Crystal record: Ta5Nb3 (P4/mmm)

The starting structure is a calculated one from the Alexandria database (agm003290405).

Our DFT code relaxed the cell in r2SCAN, with our DFT code's soft PAW datasets, plane waves to 500 eV, Gaussian smearing of 0.1 eV. That geometry also served for the hybrid HSE06 (our DFT code). A copy was also relaxed with PBEsol (our DFT code) and the machine-learned potential PET-OMAD-S.

Computing times, on virtual CPUs of a shared AMD EPYC server
Method | k-points | One run
r2SCAN (our DFT code) | 11×11×3 | 36 s on 1 CPU
r2SCAN (VASP) | 11×11×3 | not given
PBEsol (our DFT code) | 11×11×3 | 33 s on 1 CPU
HSE06 (our DFT code) | 10×10×3 | 48 s on 6 CPUs
PET-OMAD-S | n/a | under 1 s on 1 CPU
One run is the wall time to compute the 8-atom cell from scratch, at fixed geometry with those k-points, plus any analysis of its bands, orbitals and charges, which differs between methods.

HSE06 tends to make a metal's bands too wide and its moments too large, so a GGA is often nearer to measurement. The density of states is a broadened average over interpolated bands, and can be 20% or more from the value at the Fermi level itself.

Property | r2SCAN | HSE06 | PBEsol | PET-OMAD-S
Formation energy (eV/atom) | 0.002 | n/a | 0.000 | 0.001
Volume per atom (Å³) | 18.04 | n/a | 17.62 | 17.62
Bulk modulus (GPa) | n/a | n/a | 198 | 164
Density of states at E_F (states/eV per atom) | 1.39 | 1.23 | 1.44 | n/a
Shear modulus (GPa) | n/a | n/a | 61 | 21
Debye temperature from elasticity (K) | n/a | n/a | 269 | 161
Highest phonon at Γ (cm⁻¹) | n/a | n/a | 199 | 192

It has no band gap in r2SCAN, and the states at the Fermi level are mainly Ta d and Nb d. It has none in HSE06 either.

At 0 K, PBEsol finds no imaginary vibration at the zone centre.

The crystal is tetragonal (P4/mmm). Its primitive cell in JSON:
{"lattice_angstrom": [[3.3036, 0.0, 0.0], [0.0, 3.3036, 0.0], [0.0, 0.0, 13.2267]], "species": ["Nb", "Nb", "Nb", "Ta", "Ta", "Ta", "Ta", "Ta"], "fractional": [[0.0, 0.0, 0.5], [0.5, 0.5, 0.1252], [0.5, 0.5, 0.8748], [0.0, 0.0, 0.0], [0.0, 0.0, 0.2494], [0.0, 0.0, 0.7506], [0.5, 0.5, 0.3757], [0.5, 0.5, 0.6243]]}